Relaxed structures: CsHgNO3Cl2

Biaxial strain was applied to CsHgNO3Cl2 in the (10-10) plane. Positive strain is tensile. The atoms and the rest of the lattice relaxed, so that the only stress is the imposed one.

CsHgNO3Cl2 (P63/mmc), unstable to distortion according to a learned potential, relaxed in PBEsol (VASP):
{"group": "P6_3/mmc", "cell": {"a": 5.849, "c": 11.716}, "sites": [["Cl", "4f", "1/3", "2/3", 0.0529], ["Cs", "2a", 0, 0, 0], ["Hg", "2c", "1/3", "2/3", 0.25], ["N", "2d", "1/3", "2/3", 0.75], ["O", "6h", 0.2083, 0.4166, 0.75]]}

CsHgNO3Cl2 (P63/mmc), unstable to distortion according to a learned potential, relaxed in HSE06 (VASP) (doubtful: it relaxed to a cell whose proportions differ from the given one's by over 8%):
{"group": "P6_3/mmc", "cell": {"a": 5.916, "c": 12.567}, "sites": [["Cl", "4f", "1/3", "2/3", 0.0656], ["Cs", "2a", 0, 0, 0], ["Hg", "2c", "1/3", "2/3", 0.25], ["N", "2d", "1/3", "2/3", 0.75], ["O", "6h", 0.2111, 0.4221, 0.75]]}

CsHgNO3Cl2 (P63/mmc), -0.5% biaxial strain in the (10-10) plane, relaxed in r2SCAN (VASP):
{"group": "Cmcm", "cell": {"a": 5.906, "b": 10.322, "c": 11.36}, "sites": [["Cl", "8f", 0, 0.333, 0.5464], ["Cs", "4a", 0, 0, 0], ["Hg", "4c", 0, 0.3324, 0.75], ["N", "4c", 0, 0.3339, 0.25], ["O", "4c", 0, 0.2113, 0.25], ["O", "8g", 0.1854, 0.3951, 0.25]]}

CsHgNO3Cl2 (P63/mmc), -0.5% biaxial strain in the (10-10) plane, relaxed in PBEsol (VASP):
{"group": "Cmcm", "cell": {"a": 5.82, "b": 10.17, "c": 11.657}, "sites": [["Cl", "8f", 0, 0.3328, 0.552], ["Cs", "4a", 0, 0, 0], ["Hg", "4c", 0, 0.3325, 0.75], ["N", "4c", 0, 0.3352, 0.25], ["O", "4c", 0, 0.2106, 0.25], ["O", "8g", 0.1885, 0.3974, 0.25]]}

CsHgNO3Cl2 (P63/mmc), -0.5% biaxial strain in the (10-10) plane, relaxed in HSE06 (VASP):
{"group": "Cmcm", "cell": {"a": 5.887, "b": 10.297, "c": 12.504}, "sites": [["Cl", "8f", 0, 0.3324, 0.5647], ["Cs", "4a", 0, 0, 0], ["Hg", "4c", 0, 0.3322, 0.75], ["N", "4c", 0, 0.3358, 0.25], ["O", "4c", 0, 0.2141, 0.25], ["O", "8g", 0.1843, 0.3966, 0.25]]}

CsHgNO3Cl2 (P63/mmc), +0.5% biaxial strain in the (10-10) plane, relaxed in r2SCAN (VASP):
{"group": "Cmcm", "cell": {"a": 5.966, "b": 10.242, "c": 11.475}, "sites": [["Cl", "8f", 0, 0.3337, 0.5483], ["Cs", "4a", 0, 0, 0], ["Hg", "4c", 0, 0.3343, 0.75], ["N", "4c", 0, 0.3324, 0.25], ["O", "4c", 0, 0.209, 0.25], ["O", "8g", 0.1836, 0.3942, 0.25]]}

CsHgNO3Cl2 (P63/mmc), +0.5% biaxial strain in the (10-10) plane, relaxed in PBEsol (VASP):
{"group": "Cmcm", "cell": {"a": 5.878, "b": 10.092, "c": 11.775}, "sites": [["Cl", "8f", 0, 0.3338, 0.5539], ["Cs", "4a", 0, 0, 0], ["Hg", "4c", 0, 0.3343, 0.75], ["N", "4c", 0, 0.3326, 0.25], ["O", "4c", 0, 0.2071, 0.25], ["O", "8g", 0.1866, 0.3954, 0.25]]}

CsHgNO3Cl2 (P63/mmc), +0.5% biaxial strain in the (10-10) plane, relaxed in HSE06 (VASP):
{"group": "Cmcm", "cell": {"a": 5.946, "b": 10.196, "c": 12.63}, "sites": [["Cl", "8f", 0, 0.3343, 0.5664], ["Cs", "4a", 0, 0, 0], ["Hg", "4c", 0, 0.3346, 0.75], ["N", "4c", 0, 0.3312, 0.25], ["O", "4c", 0, 0.2083, 0.25], ["O", "8g", 0.1825, 0.3927, 0.25]]}

CsHgNO3Cl2 (P63/mmc), +1% biaxial strain in the (10-10) plane, relaxed in r2SCAN (VASP):
{"group": "Cmcm", "cell": {"a": 5.995, "b": 10.205, "c": 11.532}, "sites": [["Cl", "8f", 0, 0.3341, 0.5492], ["Cs", "4a", 0, 0, 0], ["Hg", "4c", 0, 0.3352, 0.75], ["N", "4c", 0, 0.3315, 0.25], ["O", "4c", 0, 0.2076, 0.25], ["O", "8g", 0.1827, 0.3935, 0.25]]}

CsHgNO3Cl2 (P63/mmc), +1% biaxial strain in the (10-10) plane, relaxed in PBEsol (VASP):
{"group": "Cmcm", "cell": {"a": 5.907, "b": 10.051, "c": 11.833}, "sites": [["Cl", "8f", 0, 0.3343, 0.5548], ["Cs", "4a", 0, 0, 0], ["Hg", "4c", 0, 0.3354, 0.75], ["N", "4c", 0, 0.3317, 0.25], ["O", "4c", 0, 0.2057, 0.25], ["O", "8g", 0.1857, 0.3948, 0.25]]}

CsHgNO3Cl2 (P63/mmc), +1% biaxial strain in the (10-10) plane, relaxed in HSE06 (VASP):
{"group": "Cmcm", "cell": {"a": 5.976, "b": 10.152, "c": 12.693}, "sites": [["Cl", "8f", 0, 0.3348, 0.5673], ["Cs", "4a", 0, 0, 0], ["Hg", "4c", 0, 0.3359, 0.75], ["N", "4c", 0, 0.3307, 0.25], ["O", "4c", 0, 0.2074, 0.25], ["O", "8g", 0.1816, 0.3925, 0.25]]}

CsHgNO3Cl2 (P63/mmc), +1% biaxial strain in the (10-10) plane, other dimensions held, relaxed in r2SCAN (VASP):
{"group": "Cmcm", "cell": {"a": 5.995, "b": 10.281, "c": 11.532}, "sites": [["Cl", "8f", 0, 0.3337, 0.5493], ["Cs", "4a", 0, 0, 0], ["Hg", "4c", 0, 0.3346, 0.75], ["N", "4c", 0, 0.3325, 0.25], ["O", "4c", 0, 0.2095, 0.25], ["O", "8g", 0.1827, 0.394, 0.25]]}

CsHgNO3Cl2 (P63/mmc), +1% biaxial strain in the (10-10) plane, other dimensions held, relaxed in PBEsol (VASP):
{"group": "Cmcm", "cell": {"a": 5.907, "b": 10.131, "c": 11.833}, "sites": [["Cl", "8f", 0, 0.3339, 0.5548], ["Cs", "4a", 0, 0, 0], ["Hg", "4c", 0, 0.3347, 0.75], ["N", "4c", 0, 0.3326, 0.25], ["O", "4c", 0, 0.2076, 0.25], ["O", "8g", 0.1857, 0.3952, 0.25]]}

CsHgNO3Cl2 (P63/mmc), +1% biaxial strain in the (10-10) plane, other dimensions held, relaxed in HSE06 (VASP):
{"group": "Cmcm", "cell": {"a": 5.976, "b": 10.247, "c": 12.693}, "sites": [["Cl", "8f", 0, 0.3341, 0.5674], ["Cs", "4a", 0, 0, 0], ["Hg", "4c", 0, 0.3347, 0.75], ["N", "4c", 0, 0.3321, 0.25], ["O", "4c", 0, 0.2098, 0.25], ["O", "8g", 0.1816, 0.3933, 0.25]]}
